Relaxed structures: Pb3Sn2ZnS6

In Pb3Sn2ZnS6 at 0.5 GPa, every Zn atom was replaced by Mg, Cd or Hg. Each began in the structure of Pb3Sn2ZnS6, and the atoms and the lattice relaxed at 0.5 GPa within its symmetry.

Pb3Sn2ZnS6 (P4mm), at 0.5 GPa, relaxed in LDA (CP2K):
{"group": "P4mm", "cell": {"a": 4.021, "c": 16.854}, "sites": [["Pb", "1a", 0, 0, 0.1727], ["Pb", "1b", 0.5, 0.5, 0.3438], ["Pb", "1b", 0.5, 0.5, 0.6571], ["S", "1a", 0, 0, 0.3587], ["S", "1a", 0, 0, 0.6389], ["S", "1a", 0, 0, 0.997], ["S", "1b", 0.5, 0.5, 0.1632], ["S", "1b", 0.5, 0.5, 0.4996], ["S", "1b", 0.5, 0.5, 0.8366], ["Sn", "1a", 0, 0, 0.8334], ["Sn", "1b", 0.5, 0.5, 0.9993], ["Zn", "1a", 0, 0, 0.4998]]}

Pb3Sn2MgS6 (P4mm), at 0.5 GPa, relaxed in r2SCAN (VASP):
{"group": "P4mm", "cell": {"a": 4.117, "c": 17.48}, "sites": [["Mg", "1a", 0, 0, 0.4991], ["Pb", "1a", 0, 0, 0.1723], ["Pb", "1b", 0.5, 0.5, 0.3422], ["Pb", "1b", 0.5, 0.5, 0.6579], ["S", "1a", 0, 0, 0.3516], ["S", "1a", 0, 0, 0.6413], ["S", "1a", 0, 0, 0.9944], ["S", "1b", 0.5, 0.5, 0.1644], ["S", "1b", 0.5, 0.5, 0.4991], ["S", "1b", 0.5, 0.5, 0.8411], ["Sn", "1a", 0, 0, 0.8386], ["Sn", "1b", 0.5, 0.5, 0.998]]}

Pb3Sn2MgS6 (P4mm), at 0.5 GPa, relaxed in PBEsol (VASP):
{"group": "P4mm", "cell": {"a": 4.073, "c": 17.199}, "sites": [["Mg", "1a", 0, 0, 0.5006], ["Pb", "1a", 0, 0, 0.1706], ["Pb", "1b", 0.5, 0.5, 0.3406], ["Pb", "1b", 0.5, 0.5, 0.661], ["S", "1a", 0, 0, 0.3509], ["S", "1a", 0, 0, 0.6476], ["S", "1a", 0, 0, 0.9959], ["S", "1b", 0.5, 0.5, 0.1628], ["S", "1b", 0.5, 0.5, 0.4998], ["S", "1b", 0.5, 0.5, 0.8371], ["Sn", "1a", 0, 0, 0.8347], ["Sn", "1b", 0.5, 0.5, 0.9984]]}

Pb3Sn2MgS6 (P4mm), at 0.5 GPa, relaxed in LDA (CP2K):
{"group": "P4mm", "cell": {"a": 4.024, "c": 16.988}, "sites": [["Mg", "1a", 0, 0, 0.501], ["Pb", "1a", 0, 0, 0.17], ["Pb", "1b", 0.5, 0.5, 0.3394], ["Pb", "1b", 0.5, 0.5, 0.6617], ["S", "1a", 0, 0, 0.3488], ["S", "1a", 0, 0, 0.6512], ["S", "1a", 0, 0, 0.997], ["S", "1b", 0.5, 0.5, 0.1635], ["S", "1b", 0.5, 0.5, 0.4998], ["S", "1b", 0.5, 0.5, 0.8355], ["Sn", "1a", 0, 0, 0.8332], ["Sn", "1b", 0.5, 0.5, 0.999]]}

Pb3Sn2CdS6 (P4mm), at 0.5 GPa, relaxed in r2SCAN (VASP):
{"group": "P4mm", "cell": {"a": 4.14, "c": 17.495}, "sites": [["Cd", "1a", 0, 0, 0.4994], ["Pb", "1a", 0, 0, 0.1712], ["Pb", "1b", 0.5, 0.5, 0.3406], ["Pb", "1b", 0.5, 0.5, 0.6593], ["S", "1a", 0, 0, 0.3455], ["S", "1a", 0, 0, 0.6479], ["S", "1a", 0, 0, 0.9937], ["S", "1b", 0.5, 0.5, 0.166], ["S", "1b", 0.5, 0.5, 0.4997], ["S", "1b", 0.5, 0.5, 0.8409], ["Sn", "1a", 0, 0, 0.8383], ["Sn", "1b", 0.5, 0.5, 0.9976]]}

Pb3Sn2CdS6 (P4mm), at 0.5 GPa, relaxed in PBEsol (VASP):
{"group": "P4mm", "cell": {"a": 4.09, "c": 17.213}, "sites": [["Cd", "1a", 0, 0, 0.501], ["Pb", "1a", 0, 0, 0.1692], ["Pb", "1b", 0.5, 0.5, 0.3397], ["Pb", "1b", 0.5, 0.5, 0.6621], ["S", "1a", 0, 0, 0.3466], ["S", "1a", 0, 0, 0.6533], ["S", "1a", 0, 0, 0.9958], ["S", "1b", 0.5, 0.5, 0.163], ["S", "1b", 0.5, 0.5, 0.5], ["S", "1b", 0.5, 0.5, 0.8365], ["Sn", "1a", 0, 0, 0.8344], ["Sn", "1b", 0.5, 0.5, 0.9984]]}

Pb3Sn2CdS6 (P4mm), at 0.5 GPa, relaxed in LDA (CP2K):
{"group": "P4mm", "cell": {"a": 4.039, "c": 17.021}, "sites": [["Cd", "1a", 0, 0, 0.501], ["Pb", "1a", 0, 0, 0.169], ["Pb", "1b", 0.5, 0.5, 0.3387], ["Pb", "1b", 0.5, 0.5, 0.6624], ["S", "1a", 0, 0, 0.3449], ["S", "1a", 0, 0, 0.6558], ["S", "1a", 0, 0, 0.9969], ["S", "1b", 0.5, 0.5, 0.1638], ["S", "1b", 0.5, 0.5, 0.4999], ["S", "1b", 0.5, 0.5, 0.8352], ["Sn", "1a", 0, 0, 0.8333], ["Sn", "1b", 0.5, 0.5, 0.9991]]}

Pb3Sn2HgS6 (P4mm), at 0.5 GPa, relaxed in r2SCAN (VASP):
{"group": "P4mm", "cell": {"a": 4.119, "c": 17.576}, "sites": [["Hg", "1a", 0, 0, 0.5017], ["Pb", "1a", 0, 0, 0.1687], ["Pb", "1b", 0.5, 0.5, 0.3392], ["Pb", "1b", 0.5, 0.5, 0.663], ["S", "1a", 0, 0, 0.337], ["S", "1a", 0, 0, 0.6695], ["S", "1a", 0, 0, 0.9963], ["S", "1b", 0.5, 0.5, 0.159], ["S", "1b", 0.5, 0.5, 0.4998], ["S", "1b", 0.5, 0.5, 0.8346], ["Sn", "1a", 0, 0, 0.8317], ["Sn", "1b", 0.5, 0.5, 0.9996]]}

Pb3Sn2HgS6 (P4mm), at 0.5 GPa, relaxed in PBEsol (VASP):
{"group": "P4mm", "cell": {"a": 4.074, "c": 17.343}, "sites": [["Hg", "1a", 0, 0, 0.5015], ["Pb", "1a", 0, 0, 0.1687], ["Pb", "1b", 0.5, 0.5, 0.338], ["Pb", "1b", 0.5, 0.5, 0.6627], ["S", "1a", 0, 0, 0.3377], ["S", "1a", 0, 0, 0.6681], ["S", "1a", 0, 0, 0.9962], ["S", "1b", 0.5, 0.5, 0.161], ["S", "1b", 0.5, 0.5, 0.5], ["S", "1b", 0.5, 0.5, 0.8352], ["Sn", "1a", 0, 0, 0.8319], ["Sn", "1b", 0.5, 0.5, 0.9991]]}

Pb3Sn2HgS6 (P4mm), at 0.5 GPa, relaxed in LDA (CP2K):
{"group": "P4mm", "cell": {"a": 4.022, "c": 17.148}, "sites": [["Hg", "1a", 0, 0, 0.5011], ["Pb", "1a", 0, 0, 0.1687], ["Pb", "1b", 0.5, 0.5, 0.3373], ["Pb", "1b", 0.5, 0.5, 0.663], ["S", "1a", 0, 0, 0.3366], ["S", "1a", 0, 0, 0.6678], ["S", "1a", 0, 0, 0.9969], ["S", "1b", 0.5, 0.5, 0.1625], ["S", "1b", 0.5, 0.5, 0.4999], ["S", "1b", 0.5, 0.5, 0.8347], ["Sn", "1a", 0, 0, 0.8316], ["Sn", "1b", 0.5, 0.5, 0.9998]]}
